Relaxed structures: SiGe

One point defect at a time was put into strained SiGe: Si vacancy; Ge-on-Si antisite; F interstitial. The perfect cell has 32 atoms. Its lattice was held, and the atoms relaxed.

SiGe (Pmma), under +3% of biaxial strain in the (010) plane ({110} on the underlying cubic axes), relaxed in PBEsol (GPAW):
{"group": "Pmma", "cell": {"a": 4.044, "b": 3.882, "c": 5.72}, "sites": [["Ge", "2f", 0.25, 0.5, 0.1281], ["Si", "2e", 0.25, 0, 0.3828]]}

A neutral Si vacancy in SiGe (Pmma), under +3% of biaxial strain in the (010) plane ({110} on the underlying cubic axes), 32-atom cell, spin-polarized, relaxed in PBEsol (GPAW):
{"group": "Fmm2", "cell": {"a": 15.529, "b": 16.178, "c": 11.439}, "sites": [["Ge", "8d", 0.1042, 0, 0.7433], ["Ge", "8d", 0.1285, 0, 0.2495], ["Ge", "16e", 0.1237, 0.1227, 0.8769], ["Ge", "16e", 0.1253, 0.1256, 0.3769], ["Ge", "16e", 0.1253, 0.2478, 0.7488], ["Si", "4a", 0, 0, 0.1219], ["Si", "8b", 0.25, 0.25, 0.1199], ["Si", "8c", 0, 0.125, 0.0058], ["Si", "8c", 0, 0.1313, 0.5005], ["Si", "8c", 0, 0.2494, 0.1224], ["Si", "8d", 0.2408, 0, 0.6233], ["Si", "16e", 0.2496, 0.1238, 0.5044]]}

A neutral Ge-on-Si antisite in SiGe (Pmma), under +3% of biaxial strain in the (010) plane ({110} on the underlying cubic axes), 32-atom cell, relaxed in PBEsol (GPAW):
{"group": "Fmm2", "cell": {"a": 15.529, "b": 16.178, "c": 11.439}, "sites": [["Ge", "4a", 0, 0, 0.6208], ["Ge", "8d", 0.1247, 0, 0.2485], ["Ge", "8d", 0.127, 0, 0.7505], ["Ge", "16e", 0.1252, 0.2498, 0.7481], ["Ge", "16e", 0.1253, 0.1252, 0.8771], ["Ge", "16e", 0.1253, 0.1254, 0.376], ["Si", "4a", 0, 0, 0.121], ["Si", "8b", 0.25, 0.25, 0.1209], ["Si", "8c", 0, 0.1247, 0.004], ["Si", "8c", 0, 0.1272, 0.5018], ["Si", "8c", 0, 0.2493, 0.1211], ["Si", "8d", 0.2495, 0, 0.1213], ["Si", "16e", 0.2499, 0.1251, 0.5043]]}

A neutral F interstitial in SiGe (Pmma), under +3% of biaxial strain in the (010) plane ({110} on the underlying cubic axes), 32-atom cell, relaxed in PBEsol (GPAW):
{"group": "C2", "cell": {"a": 11.439, "b": 15.529, "c": 9.907, "beta": 125.26}, "sites": [["F", "2a", 0, 0.6246, 0], ["Ge", "4c", 0.1225, 0.2497, 0.8751], ["Ge", "4c", 0.1226, 0.0006, 0.8752], ["Ge", "4c", 0.1269, 0.9995, 0.6244], ["Ge", "4c", 0.1269, 0.2508, 0.6244], ["Ge", "4c", 0.1278, 0.755, 0.8691], ["Ge", "4c", 0.1278, 0.4953, 0.8688], ["Ge", "4c", 0.1282, 0.7517, 0.6204], ["Ge", "4c", 0.1283, 0.4985, 0.6202], ["Si", "4c", 0.0031, 0.1252, 0.1222], ["Si", "4c", 0.0051, 0.6251, 0.1867], ["Si", "4c", 0.0052, 0.8751, 0.1261], ["Si", "4c", 0.0052, 0.3752, 0.1261], ["Si", "4c", 0.242, 0.1251, 0.3663], ["Si", "4c", 0.2444, 0.1251, 0.6079], ["Si", "4c", 0.2445, 0.8743, 0.3758], ["Si", "4c", 0.2445, 0.3759, 0.3757]]}
